Relaxed structures: PtV2S6

In a sheet of PtV2S6, one V atom in 6 was replaced by Ti, Sn or W. All runs used one cell of 27 atoms, in which the atoms and the in-plane lattice relaxed.

A sheet of PtV2S6, relaxed in r2SCAN:
27
Lattice="-1.5721 9.1346 0 -7.9926 -6.0781 0 0 0 16.5497" pbc="T T F"
S -7.004 -2.773 6.523
S -7.528 0.272 6.523
S -8.052 3.317 6.523
S -1.917 -0.33 6.997
S -2.441 2.715 6.997
S -2.965 5.76 6.997
S -4.29 -2.306 7.081
S -4.814 0.739 7.081
S -5.338 3.784 7.081
V -5.609 -4.1 7.899
V -6.133 -1.055 7.899
V -6.657 1.989 7.899
Pt 0 0 8.275
Pt -0.524 3.045 8.275
Pt -1.048 6.09 8.275
V -2.908 1.067 8.651
V -3.432 4.112 8.651
V -3.956 7.157 8.651
S -4.226 -0.727 9.468
S -4.75 2.317 9.468
S -5.274 5.362 9.468
S -6.6 -2.703 9.552
S -7.124 0.342 9.552
S -7.648 3.386 9.552
S -1.513 -0.26 10.027
S -2.037 2.785 10.027
S -2.561 5.829 10.027

A sheet of PtV2S6, relaxed in PBEsol:
27
Lattice="-1.54 8.948 0 -7.8766 -5.9621 0 0 0 16.5497" pbc="T T F"
S -6.901 -2.723 6.504
S -7.414 0.26 6.504
S -7.928 3.242 6.504
S -1.899 -0.327 6.977
S -2.413 2.656 6.977
S -2.926 5.638 6.977
S -4.219 -2.262 7.1
S -4.732 0.721 7.1
S -5.245 3.704 7.1
V -5.549 -4.026 7.909
V -6.062 -1.043 7.909
V -6.576 1.939 7.909
Pt 0 0 8.275
Pt -0.513 2.983 8.275
Pt -1.027 5.965 8.275
V -2.841 1.047 8.64
V -3.354 4.029 8.64
V -3.868 7.012 8.64
S -4.171 -0.718 9.45
S -4.685 2.265 9.45
S -5.198 5.247 9.45
S -6.491 -2.653 9.573
S -7.004 0.33 9.573
S -7.517 3.313 9.573
S -1.489 -0.256 10.046
S -2.002 2.726 10.046
S -2.516 5.709 10.046

A sheet of PtV2S6, relaxed in r2SCAN+SOC:
27
Lattice="-1.5717 9.1326 0 -7.9872 -6.0762 0 0 0 16.5497" pbc="T T F"
S -7.001 -2.772 6.521
S -7.525 0.272 6.521
S -8.049 3.316 6.521
S -1.916 -0.33 6.998
S -2.44 2.714 6.998
S -2.964 5.759 6.998
S -4.286 -2.305 7.079
S -4.81 0.739 7.079
S -5.334 3.784 7.079
V -5.604 -4.099 7.897
V -6.128 -1.055 7.897
V -6.652 1.99 7.897
Pt 0 0 8.275
Pt -0.524 3.044 8.275
Pt -1.048 6.088 8.275
V -2.907 1.067 8.652
V -3.431 4.111 8.652
V -3.955 7.155 8.652
S -4.225 -0.727 9.471
S -4.749 2.317 9.471
S -5.273 5.361 9.471
S -6.595 -2.702 9.552
S -7.119 0.342 9.552
S -7.643 3.386 9.552
S -1.51 -0.26 10.029
S -2.034 2.784 10.029
S -2.558 5.829 10.029

A sheet of PtV2S6, relaxed in HSE06:
27
Lattice="-1.5688 9.1157 0 -7.9124 -6.0546 0 0 0 16.5497" pbc="T T F"
S -6.913 -2.754 6.544
S -7.436 0.285 6.544
S -7.959 3.323 6.544
S -1.914 -0.329 7.002
S -2.437 2.709 7.002
S -2.96 5.748 7.002
S -4.248 -2.295 7.104
S -4.771 0.743 7.104
S -5.294 3.782 7.104
V -5.549 -4.084 7.909
V -6.072 -1.045 7.909
V -6.595 1.994 7.909
Pt 0 0 8.275
Pt -0.523 3.039 8.275
Pt -1.046 6.077 8.275
V -2.886 1.068 8.641
V -3.409 4.106 8.641
V -3.932 7.145 8.641
S -4.188 -0.721 9.446
S -4.711 2.318 9.446
S -5.234 5.356 9.446
S -6.521 -2.687 9.547
S -7.044 0.352 9.547
S -7.567 3.391 9.547
S -1.522 -0.262 10.005
S -2.045 2.777 10.005
S -2.568 5.815 10.005

Ti substituting for V in a sheet of PtV2S6, 1 in 6, relaxed in r2SCAN:
27
Lattice="-1.581 9.1864 0 -8.0221 -6.1099 0 0 0 16.5497" pbc="T T F"
S -7.54 0.276 6.501
S -8.068 3.343 6.501
S -7.091 -2.797 6.557
S -4.357 -2.326 7.025
S -1.905 -0.267 6.985
S -2.481 2.726 7.03
S -2.939 5.739 6.985
S -4.823 0.746 7.09
S -5.35 3.809 7.09
V -5.627 -4.126 7.876
V -6.155 -1.055 7.876
V -6.669 2.005 7.875
Pt -7.996 -6.086 8.259
Pt -9.043 0.001 8.259
Pt -0.561 3.056 8.305
V -2.934 1.079 8.683
V -3.458 4.127 8.683
Ti -3.978 7.197 8.66
S -6.636 -2.718 9.539
S -4.282 -0.707 9.488
S -7.14 0.354 9.535
S -4.792 2.328 9.46
S -7.665 3.403 9.535
S -5.326 5.359 9.488
S -1.462 -0.205 10.036
S -2.501 5.829 10.036
S -2.083 2.794 10.063

Ti substituting for V in a sheet of PtV2S6, 1 in 6, relaxed in PBEsol:
27
Lattice="-1.5431 8.9662 0 -7.9149 -5.9781 0 0 0 16.5497" pbc="T T F"
S -6.984 -2.741 6.529
S -7.441 0.256 6.487
S -7.956 3.248 6.487
S -1.887 -0.272 6.959
S -2.442 2.657 6.998
S -2.898 5.603 6.959
S -4.29 -2.277 7.057
S -4.749 0.721 7.107
S -5.263 3.71 7.107
V -5.579 -4.041 7.896
V -6.094 -1.045 7.896
V -6.596 1.942 7.894
Pt -7.893 -5.957 8.264
Pt -8.916 -0.013 8.264
Pt -0.542 2.984 8.297
Ti -3.874 7.026 8.644
V -2.866 1.057 8.661
V -3.376 4.023 8.661
S -4.722 2.265 9.442
S -4.224 -0.7 9.462
S -5.244 5.225 9.462
S -6.533 -2.663 9.563
S -7.029 0.334 9.564
S -7.542 3.313 9.564
S -1.441 -0.201 10.06
S -2.032 2.728 10.077
S -2.454 5.685 10.06

Ti substituting for V in a sheet of PtV2S6, 1 in 6, relaxed in r2SCAN+SOC:
27
Lattice="-1.5803 9.1825 0 -8.0216 -6.1078 0 0 0 16.5497" pbc="T T F"
S -7.541 0.275 6.501
S -8.069 3.341 6.501
S -7.09 -2.796 6.555
S -4.357 -2.326 7.025
S -1.903 -0.268 6.984
S -2.478 2.725 7.028
S -2.937 5.738 6.984
S -4.823 0.745 7.088
S -5.35 3.807 7.088
V -5.626 -4.124 7.877
V -6.155 -1.055 7.877
V -6.669 2.004 7.875
Pt -7.996 -6.084 8.259
Pt -9.043 0 8.259
Pt -0.56 3.055 8.304
V -2.933 1.078 8.682
V -3.458 4.125 8.682
Ti -3.977 7.194 8.661
S -6.637 -2.718 9.54
S -4.281 -0.706 9.489
S -7.141 0.353 9.536
S -4.791 2.327 9.462
S -7.666 3.401 9.536
S -5.325 5.356 9.489
S -1.461 -0.205 10.037
S -2.499 5.826 10.037
S -2.08 2.794 10.062

Ti substituting for V in a sheet of PtV2S6, 1 in 6, relaxed in HSE06:
27
Lattice="-1.5764 9.1597 0 -7.9606 -6.0856 0 0 0 16.5497" pbc="T T F"
S -7.45 0.286 6.508
S -7.977 3.346 6.508
S -7.04 -2.783 6.597
S -4.321 -2.315 7.031
S -1.901 -0.25 6.995
S -2.497 2.714 7.047
S -2.926 5.707 6.995
S -4.775 0.748 7.11
S -5.301 3.805 7.11
V -5.575 -4.112 7.882
V -6.103 -1.041 7.882
V -6.612 2.006 7.874
Pt -7.924 -6.056 8.248
Pt -8.967 0.005 8.248
Pt -0.58 3.044 8.322
Ti -3.967 7.176 8.648
V -2.926 1.079 8.684
V -3.448 4.112 8.684
S -4.777 2.322 9.446
S -6.581 -2.704 9.528
S -4.264 -0.7 9.477
S -7.068 0.366 9.521
S -7.59 3.399 9.521
S -5.304 5.341 9.477
S -1.459 -0.202 10.006
S -2.494 5.809 10.006
S -2.115 2.78 10.065

Sn substituting for V in a sheet of PtV2S6, 1 in 6, relaxed in r2SCAN:
27
Lattice="-1.6137 9.3763 0 -8.0707 -6.216 0 0 0 16.5497" pbc="T T F"
S -7.547 0.292 6.475
S -8.091 3.453 6.475
S -7.208 -2.85 6.647
S -4.546 -2.391 6.86
S -1.868 -0.114 6.983
S -2.875 5.734 6.983
S -4.862 0.79 7.094
S -2.551 2.779 7.061
S -5.394 3.881 7.094
V -6.717 2.062 7.847
V -5.66 -4.229 7.879
V -6.21 -1.032 7.879
Pt -7.988 -6.043 8.245
Pt -9.011 -0.101 8.245
Pt -0.639 3.108 8.373
Sn -4.096 7.34 8.579
V -2.984 1.181 8.718
V -3.493 4.14 8.718
S -4.87 2.38 9.442
S -6.7 -2.762 9.53
S -4.376 -0.629 9.523
S -7.165 0.4 9.53
S -7.695 3.479 9.53
S -5.411 5.381 9.523
S -1.4 -0.084 10.019
S -2.423 5.863 10.019
S -2.186 2.842 10.149

Sn substituting for V in a sheet of PtV2S6, 1 in 6, relaxed in PBEsol:
27
Lattice="-1.5883 9.2288 0 -7.9553 -6.1202 0 0 0 16.5497" pbc="T T F"
S -7.431 0.28 6.459
S -7.969 3.404 6.459
S -7.098 -2.805 6.649
S -4.492 -2.357 6.843
S -1.844 -0.073 6.969
S -2.537 2.731 7.045
S -2.822 5.605 6.969
S -4.785 0.78 7.117
S -5.308 3.818 7.117
V -5.592 -4.168 7.894
V -6.135 -1.017 7.894
V -6.646 2.024 7.855
Pt -7.867 -5.922 8.245
Pt -8.864 -0.125 8.245
Pt -0.642 3.057 8.38
Sn -4.021 7.226 8.549
V -2.929 1.174 8.717
V -3.427 4.067 8.717
S -4.818 2.338 9.415
S -6.593 -2.718 9.54
S -4.334 -0.615 9.512
S -7.042 0.401 9.549
S -7.562 3.42 9.549
S -5.349 5.283 9.512
S -1.375 -0.076 10.019
S -2.38 5.765 10.019
S -2.159 2.796 10.183

Sn substituting for V in a sheet of PtV2S6, 1 in 6, relaxed in r2SCAN+SOC:
27
Lattice="-1.6137 9.3761 0 -8.0683 -6.2155 0 0 0 16.5497" pbc="T T F"
S -7.548 0.292 6.477
S -8.092 3.452 6.477
S -7.205 -2.849 6.644
S -4.543 -2.391 6.858
S -1.867 -0.116 6.983
S -2.874 5.736 6.983
S -4.862 0.79 7.094
S -2.547 2.78 7.06
S -5.393 3.881 7.094
V -6.716 2.062 7.848
V -5.658 -4.228 7.879
V -6.208 -1.032 7.879
Pt -7.988 -6.039 8.245
Pt -9.009 -0.104 8.245
Pt -0.636 3.108 8.372
Sn -4.102 7.339 8.577
V -2.982 1.181 8.718
V -3.491 4.14 8.718
S -4.867 2.38 9.443
S -6.697 -2.761 9.531
S -4.375 -0.628 9.525
S -7.166 0.399 9.53
S -7.696 3.479 9.53
S -5.409 5.38 9.525
S -1.399 -0.086 10.02
S -2.423 5.864 10.02
S -2.181 2.843 10.148

Sn substituting for V in a sheet of PtV2S6, 1 in 6, relaxed in HSE06:
27
Lattice="-1.6023 9.31 0 -8.0272 -6.1744 0 0 0 16.5497" pbc="T T F"
S -7.481 0.291 6.49
S -8.021 3.431 6.49
S -7.152 -2.828 6.673
S -4.521 -2.376 6.872
S -1.87 -0.105 6.992
S -2.866 5.681 6.992
S -4.826 0.782 7.109
S -2.552 2.756 7.069
S -5.356 3.856 7.109
V -5.624 -4.198 7.886
V -6.17 -1.027 7.886
V -6.669 2.048 7.852
Pt -7.944 -6.007 8.24
Pt -8.961 -0.097 8.24
Pt -0.64 3.085 8.376
Sn -4.051 7.291 8.584
V -2.982 1.167 8.71
V -3.488 4.11 8.71
S -4.854 2.36 9.429
S -6.656 -2.743 9.52
S -4.359 -0.629 9.508
S -7.112 0.4 9.518
S -7.638 3.452 9.518
S -5.387 5.342 9.508
S -1.405 -0.077 10.005
S -2.418 5.81 10.005
S -2.207 2.815 10.13

W substituting for V in a sheet of PtV2S6, 1 in 6, relaxed in r2SCAN:
27
Lattice="-1.5848 9.2083 0 -7.9869 -6.1151 0 0 0 16.5497" pbc="T T F"
S -7.012 -2.787 6.529
S -7.531 0.283 6.52
S -8.059 3.354 6.52
S -4.296 -2.32 7.043
S -1.915 -0.292 6.979
S -2.456 2.738 7.003
S -2.959 5.774 6.979
S -4.826 0.755 7.083
S -5.352 3.814 7.083
V -5.609 -4.129 7.895
V -6.139 -1.053 7.895
V -6.665 2.013 7.893
Pt -7.983 -6.104 8.269
Pt -9.036 0.015 8.269
Pt -0.539 3.068 8.279
V -2.915 1.101 8.655
V -3.436 4.126 8.655
W -3.944 7.222 8.65
S -6.599 -2.716 9.54
S -4.241 -0.709 9.49
S -7.128 0.354 9.541
S -4.756 2.342 9.477
S -7.656 3.422 9.541
S -5.29 5.389 9.49
S -2.049 2.808 10.038
S -1.491 -0.225 10.05
S -2.537 5.852 10.05

W substituting for V in a sheet of PtV2S6, 1 in 6, relaxed in PBEsol:
27
Lattice="-1.5552 9.0365 0 -7.875 -6.0074 0 0 0 16.5497" pbc="T T F"
S -6.915 -2.741 6.521
S -7.415 0.272 6.505
S -7.934 3.289 6.505
S -1.896 -0.277 6.959
S -2.433 2.683 6.987
S -2.916 5.652 6.959
S -4.229 -2.279 7.05
S -4.741 0.74 7.099
S -5.258 3.742 7.099
V -5.55 -4.059 7.907
V -6.07 -1.042 7.907
V -6.587 1.968 7.902
Pt -7.868 -5.988 8.27
Pt -8.898 0.001 8.27
Pt -0.534 3.009 8.284
V -2.852 1.08 8.645
V -3.363 4.053 8.645
W -3.862 7.089 8.637
S -4.199 -0.697 9.476
S -4.701 2.292 9.454
S -5.227 5.277 9.476
S -6.496 -2.669 9.56
S -7.008 0.348 9.56
S -7.526 3.354 9.56
S -1.469 -0.214 10.064
S -2.027 2.753 10.056
S -2.493 5.735 10.064

W substituting for V in a sheet of PtV2S6, 1 in 6, relaxed in r2SCAN+SOC:
27
Lattice="-1.5843 9.2056 0 -7.986 -6.1135 0 0 0 16.5497" pbc="T T F"
S -7.012 -2.787 6.529
S -7.53 0.282 6.519
S -8.059 3.354 6.519
S -4.296 -2.319 7.043
S -1.914 -0.293 6.979
S -2.454 2.737 7.004
S -2.958 5.773 6.979
S -4.825 0.754 7.083
S -5.352 3.813 7.083
V -5.609 -4.128 7.896
V -6.138 -1.054 7.896
V -6.664 2.013 7.893
Pt -7.982 -6.1 8.269
Pt -9.034 0.012 8.269
Pt -0.539 3.067 8.279
W -3.944 7.22 8.65
V -2.915 1.101 8.655
V -3.435 4.125 8.655
S -6.6 -2.716 9.542
S -4.24 -0.709 9.49
S -7.127 0.354 9.542
S -4.755 2.341 9.477
S -7.655 3.421 9.542
S -5.289 5.388 9.49
S -2.047 2.807 10.038
S -1.491 -0.225 10.05
S -2.537 5.851 10.05

W substituting for V in a sheet of PtV2S6, 1 in 6, relaxed in HSE06:
27
Lattice="-1.5776 9.1668 0 -7.9158 -6.0815 0 0 0 16.5497" pbc="T T F"
S -7.443 0.292 6.536
S -7.969 3.347 6.536
S -6.938 -2.767 6.552
S -1.908 -0.282 6.976
S -2.456 2.723 7.01
S -2.944 5.739 6.976
S -4.27 -2.308 7.062
S -4.785 0.754 7.11
S -5.309 3.801 7.11
V -5.558 -4.108 7.905
V -6.086 -1.042 7.905
V -6.605 2.009 7.903
Pt -7.91 -6.067 8.267
Pt -8.957 0.018 8.267
Pt -0.543 3.053 8.282
V -2.895 1.096 8.645
V -3.414 4.11 8.645
W -3.912 7.192 8.633
S -6.531 -2.697 9.535
S -4.208 -0.7 9.47
S -7.052 0.36 9.537
S -4.719 2.334 9.46
S -7.578 3.414 9.537
S -5.252 5.364 9.47
S -1.493 -0.218 10.035
S -2.062 2.791 10.024
S -2.532 5.818 10.035
